Hexagonal Ti4C2SbAs from first principles

This crystal was built from Sc4C2SbAs (P-6m2) by replacing Sc by Ti.

We optimised the atoms and lattice with plane-wave r2SCAN in our DFT code, keeping the symmetry. For comparison we relaxed it with PBEsol (our DFT code).

Computing times, on virtual CPUs of a shared AMD EPYC server
Method | k-points | One run
r2SCAN (our DFT code) | 12×12×3 | 51 s on 1 CPU
r2SCAN (VASP) | 12×12×3 | not given
PBEsol (our DFT code) | 12×12×3 | 28 s on 1 CPU
LAK (VASP) | 12×12×3 | not given
MS-PBEl (VASP) | 12×12×3 | not given
HSE06 (our DFT code) | 10×10×3 | 69 s on 4 CPUs
One run is the wall time to compute the 8-atom cell from scratch, at fixed geometry with those k-points, plus any analysis of its bands, orbitals and charges, which differs between methods.

The formation energy's elemental references include diamond-cubic C. The resistivity is only the part that phonons cause in a perfect, ordered crystal, by the Boltzmann equation with harmonic phonons and no thermal expansion. In tests, half of 74 compounds measured 1.1 to 2 times r2SCAN's value, or 1.2 to 2.1 times PBEsol's, in part from their defects. A quarter measured more, carbides often several times as much, and a few about a third less than was computed. The mean over directions is the inverse of the mean conductivity, and is near a polycrystal's value.

data_Ti4C2SbAs
_symmetry_space_group_name_H-M 'P-6m2'
_symmetry_Int_Tables_number 187
_cell_length_a 3.222
_cell_length_b 3.222
_cell_length_c 12.525
_cell_angle_alpha 90
_cell_angle_beta 90
_cell_angle_gamma 120
loop_
_atom_site_label
_atom_site_fract_x
_atom_site_fract_y
_atom_site_fract_z
C1 0.3333 0.6667 0.2635
Ti1 0.6667 0.3333 0.3544
Ti2 0 0 0.1765
As1 0 0 0.5
Sb1 0.6667 0.3333 0

Property | r2SCAN | PBEsol
Formation energy (eV/atom) | −0.934 | −0.892
Volume per atom (Å³) | 14.07 | 13.71
Resistivity from phonons at 300 K (mean over directions), in μΩ cm | n/a | 29.8
Bulk modulus (GPa) | n/a | 165

It has no band gap in r2SCAN, and the states at the Fermi level are mainly Ti d. It has none in HSE06 either.

At 0 K, PBEsol finds no imaginary vibration in a supercell of 400 atoms.